Relaxed structures: Cr2FeAl

One point defect at a time was put into Cr2FeAl: Fe-on-Cr antisite (next to 4 Al and 4 Cr); Cr vacancy (next to 4 Cr and 4 Fe). The perfect cell has 32 atoms. Its lattice was held, and the atoms relaxed.

Cr2FeAl (F-43m), spin-polarized, relaxed in r2SCAN (VASP) (doubtful):
{"group": "F-43m", "cell": {"a": 5.863}, "sites": [["Al", "4c", 0.25, 0.25, 0.25], ["Cr", "4a", 0, 0, 0], ["Cr", "4d", 0.25, 0.25, 0.75], ["Fe", "4b", 0, 0, 0.5]]}

A neutral Fe-on-Cr antisite (next to 4 Al and 4 Cr) in Cr2FeAl (F-43m), 32-atom cell, spin-polarized, relaxed in PBEsol (our DFT code) (doubtful):
{"group": "F-43m", "cell": {"a": 11.369}, "sites": [["Al", "16e", 0.1254, 0.1254, 0.6254], ["Al", "16e", 0.1275, 0.1275, 0.1275], ["Cr", "4d", 0.25, 0.25, 0.75], ["Cr", "16e", 0.1238, 0.1238, 0.3762], ["Cr", "16e", 0.1238, 0.1238, 0.8762], ["Cr", "24f", 0, 0, 0.2496], ["Fe", "4a", 0, 0, 0], ["Fe", "4b", 0, 0, 0.5], ["Fe", "4c", 0.25, 0.25, 0.25], ["Fe", "24g", 0.0002, 0.25, 0.25]]}

A neutral Fe-on-Cr antisite (next to 4 Al and 4 Cr) in Cr2FeAl (F-43m), 32-atom cell, spin-polarized, relaxed in r2SCAN (VASP) (doubtful):
{"group": "F-43m", "cell": {"a": 11.726}, "sites": [["Al", "16e", 0.1263, 0.1263, 0.6263], ["Al", "16e", 0.1305, 0.1305, 0.1305], ["Cr", "4d", 0.25, 0.25, 0.75], ["Cr", "16e", 0.1231, 0.1231, 0.3769], ["Cr", "16e", 0.1241, 0.1241, 0.8759], ["Cr", "24f", 0, 0, 0.2485], ["Fe", "4a", 0, 0, 0], ["Fe", "4b", 0, 0, 0.5], ["Fe", "4c", 0.25, 0.25, 0.25], ["Fe", "24g", 0.0016, 0.25, 0.75]]}

A neutral Cr vacancy (next to 4 Cr and 4 Fe) in Cr2FeAl (F-43m), 32-atom cell, spin-polarized, relaxed in PBEsol (our DFT code) (doubtful):
{"group": "F-43m", "cell": {"a": 11.369}, "sites": [["Al", "4a", 0, 0, 0], ["Al", "4b", 0, 0, 0.5], ["Al", "24g", 0.002, 0.25, 0.25], ["Cr", "4c", 0.25, 0.25, 0.25], ["Cr", "16e", 0.125, 0.125, 0.125], ["Cr", "16e", 0.1284, 0.1284, 0.6284], ["Cr", "24f", 0, 0, 0.249], ["Fe", "16e", 0.1236, 0.1236, 0.8764], ["Fe", "16e", 0.1246, 0.1246, 0.3754]]}

A neutral Cr vacancy (next to 4 Cr and 4 Fe) in Cr2FeAl (F-43m), 32-atom cell, spin-polarized, relaxed in r2SCAN (VASP) (doubtful):
{"group": "F-43m", "cell": {"a": 11.726}, "sites": [["Al", "4a", 0, 0, 0], ["Al", "4b", 0, 0, 0.5], ["Al", "24g", 0.0047, 0.25, 0.25], ["Cr", "4c", 0.25, 0.25, 0.25], ["Cr", "16e", 0.125, 0.125, 0.125], ["Cr", "16e", 0.1296, 0.1296, 0.6296], ["Cr", "24f", 0, 0, 0.2466], ["Fe", "16e", 0.124, 0.124, 0.376], ["Fe", "16e", 0.1262, 0.1262, 0.8738]]}
